Relaxed structures: In2Au2Sn3

In In2Au2Sn3, one In atom in 10 (12-fold site) was replaced by Ag or Hg. All runs used one cell of 35 atoms, in which the atoms and the lattice relaxed.

In2Au2Sn3 (I4mm), relaxed in PBEsol:
{"group": "I4mm", "cell": {"a": 3.297, "c": 29.739}, "sites": [["Au", "2a", 0, 0, 0.7242], ["Au", "2a", 0, 0, 0.8467], ["In", "2a", 0, 0, 0.285], ["In", "2a", 0, 0, 0.997], ["Sn", "2a", 0, 0, 0.1617], ["Sn", "2a", 0, 0, 0.4088], ["Sn", "2a", 0, 0, 0.5767]]}

In2Au2Sn3 (I4mm), relaxed in r2SCAN:
{"group": "I4mm", "cell": {"a": 3.318, "c": 30.376}, "sites": [["Au", "2a", 0, 0, 0.7248], ["Au", "2a", 0, 0, 0.846], ["In", "2a", 0, 0, 0.2847], ["In", "2a", 0, 0, 0.9979], ["Sn", "2a", 0, 0, 0.163], ["Sn", "2a", 0, 0, 0.4068], ["Sn", "2a", 0, 0, 0.5769]]}

In2Au2Sn3 (I4mm), relaxed in HSE06:
{"group": "I4mm", "cell": {"a": 3.308, "c": 30.45}, "sites": [["Au", "2a", 0, 0, 0.7243], ["Au", "2a", 0, 0, 0.8462], ["In", "2a", 0, 0, 0.2846], ["In", "2a", 0, 0, 0.9979], ["Sn", "2a", 0, 0, 0.1617], ["Sn", "2a", 0, 0, 0.4081], ["Sn", "2a", 0, 0, 0.5773]]}

Ag substituting for In (12-fold site) in In2Au2Sn3 (I4mm), 1 in 10, relaxed in PBEsol:
{"group": "I4", "cell": {"a": 7.272, "c": 30.21}, "sites": [["Ag", "2a", 0, 0, 0.1866], ["Au", "2a", 0, 0, 0.353], ["Au", "2a", 0, 0, 0.4751], ["Au", "8c", 0.0958, 0.2797, 0.8528], ["Au", "8c", 0.1024, 0.31, 0.9763], ["In", "2a", 0, 0, 0.9205], ["In", "8c", 0.0986, 0.3014, 0.4136], ["In", "8c", 0.1333, 0.3124, 0.7052], ["Sn", "2a", 0, 0, 0.0382], ["Sn", "2a", 0, 0, 0.6315], ["Sn", "2a", 0, 0, 0.7816], ["Sn", "8c", 0.0947, 0.302, 0.2918], ["Sn", "8c", 0.1025, 0.3061, 0.1239], ["Sn", "8c", 0.1048, 0.2967, 0.5397]]}

Ag substituting for In (12-fold site) in In2Au2Sn3 (I4mm), 1 in 10, relaxed in HSE06:
{"group": "I4", "cell": {"a": 7.314, "c": 30.831}, "sites": [["Ag", "2a", 0, 0, 0.1855], ["Au", "2a", 0, 0, 0.3542], ["Au", "2a", 0, 0, 0.4746], ["Au", "8c", 0.0964, 0.2808, 0.8534], ["Au", "8c", 0.1025, 0.3106, 0.9759], ["In", "2a", 0, 0, 0.9206], ["In", "8c", 0.1006, 0.3016, 0.4139], ["In", "8c", 0.1309, 0.3102, 0.7047], ["Sn", "2a", 0, 0, 0.0378], ["Sn", "2a", 0, 0, 0.631], ["Sn", "2a", 0, 0, 0.7835], ["Sn", "8c", 0.0949, 0.302, 0.2927], ["Sn", "8c", 0.1036, 0.3087, 0.1235], ["Sn", "8c", 0.1052, 0.2966, 0.539]]}

Hg substituting for In (12-fold site) in In2Au2Sn3 (I4mm), 1 in 10, relaxed in PBEsol:
{"group": "I4", "cell": {"a": 7.317, "c": 30.052}, "sites": [["Au", "2a", 0, 0, 0.0756], ["Au", "2a", 0, 0, 0.9536], ["Au", "8c", 0.0973, 0.2893, 0.4533], ["Au", "8c", 0.1024, 0.307, 0.5758], ["Hg", "2a", 0, 0, 0.805], ["In", "2a", 0, 0, 0.5183], ["In", "8c", 0.0996, 0.3006, 0.0143], ["In", "8c", 0.1095, 0.3032, 0.3023], ["Sn", "2a", 0, 0, 0.2239], ["Sn", "2a", 0, 0, 0.387], ["Sn", "2a", 0, 0, 0.6371], ["Sn", "8c", 0.0963, 0.3012, 0.8916], ["Sn", "8c", 0.0991, 0.2989, 0.7232], ["Sn", "8c", 0.1018, 0.2989, 0.1394]]}

Hg substituting for In (12-fold site) in In2Au2Sn3 (I4mm), 1 in 10, relaxed in HSE06:
{"group": "I4", "cell": {"a": 7.361, "c": 30.674}, "sites": [["Au", "2a", 0, 0, 0.0754], ["Au", "2a", 0, 0, 0.9547], ["Au", "8c", 0.0964, 0.282, 0.4536], ["Au", "8c", 0.1052, 0.3113, 0.5757], ["Hg", "2a", 0, 0, 0.8059], ["In", "2a", 0, 0, 0.5206], ["In", "8c", 0.1006, 0.3015, 0.0143], ["In", "8c", 0.1099, 0.3038, 0.3011], ["Sn", "2a", 0, 0, 0.223], ["Sn", "2a", 0, 0, 0.3847], ["Sn", "2a", 0, 0, 0.636], ["Sn", "8c", 0.0948, 0.3023, 0.8934], ["Sn", "8c", 0.099, 0.2987, 0.7223], ["Sn", "8c", 0.1029, 0.2986, 0.1396]]}
